Relaxed structures: SnSiO4

Films of SnSiO4 with (110) faces were cut to different thicknesses. Each has the bulk's composition, and bare surfaces. Indices refer to the conventional cell of the ordered crystal (C2221). On the tetragonal axes of the simpler crystal in which Si and Sn aren't told apart, (110) is of the type {100}. The in-plane lattice was held at the bulk's, and all atoms relaxed.

The (110) surface of SnSiO4 (C2221), 15.4 Å film, relaxed in r2SCAN:
36
Lattice="7.4232 0 0 0 5.1037 0 0 0 26.5061" pbc="T T F"
O 4.862 1.629 6.648
Si 3.787 0.856 7.604
O 2.197 1.177 7.589
O 7.078 3.918 7.637
O 3.99 4.383 7.69
Sn 5.355 3.039 7.947
O 4.134 1.739 9.044
Si 0.089 4.424 9.131
O 0.142 0.899 9.438
Sn 1.935 1.823 9.462
O 1.443 3.709 9.636
O 6.133 3.754 9.884
O 2.386 1.413 11.326
Sn 5.514 3.435 11.741
O 5.083 1.561 11.863
O 3.851 4.383 11.975
Si 3.634 0.878 12.191
O 7.051 3.981 12.742
O 3.339 1.186 13.764
Si 7.345 4.289 14.315
O 0.14 0.784 14.531
O 1.371 3.606 14.643
Sn 1.803 1.732 14.765
O 6.098 3.754 15.18
O 2.421 1.413 16.622
O 5.155 1.458 16.87
Sn 5.647 3.344 17.044
O 3.854 4.268 17.068
Si 3.8 0.743 17.375
O 0.422 3.428 17.462
Sn 1.643 2.128 18.559
O 0.279 0.784 18.816
O 3.366 1.249 18.869
O 5.909 3.99 18.917
Si 0.075 4.311 18.903
O 1.151 3.538 19.858

The (110) surface of SnSiO4 (C2221), 15.4 Å film, relaxed in PBEsol:
36
Lattice="7.4771 0 0 0 5.12 0 0 0 26.5061" pbc="T T F"
O 4.909 1.627 6.637
Si 3.822 0.854 7.598
O 2.219 1.169 7.569
O 7.122 3.908 7.619
O 4.004 4.384 7.667
Sn 5.382 3.048 7.944
O 4.163 1.735 9.047
Si 0.093 4.415 9.12
O 0.153 0.881 9.433
Sn 1.947 1.81 9.448
O 1.458 3.702 9.625
O 6.177 3.758 9.88
O 2.393 1.432 11.329
Sn 5.551 3.468 11.747
O 5.121 1.585 11.861
O 3.879 4.415 11.956
Si 3.661 0.903 12.18
O 7.111 3.986 12.739
O 3.372 1.198 13.767
Si 7.4 4.28 14.326
O 0.14 0.769 14.55
O 1.383 3.599 14.645
Sn 1.812 1.716 14.759
O 6.132 3.752 15.177
O 2.438 1.425 16.627
O 5.196 1.481 16.881
Sn 5.685 3.373 17.058
O 3.891 4.303 17.073
Si 3.832 0.768 17.386
O 0.425 3.449 17.46
Sn 1.643 2.135 18.562
O 0.266 0.8 18.839
O 3.383 1.275 18.887
O 5.957 4.014 18.937
Si 0.083 4.329 18.908
O 1.17 3.557 19.869
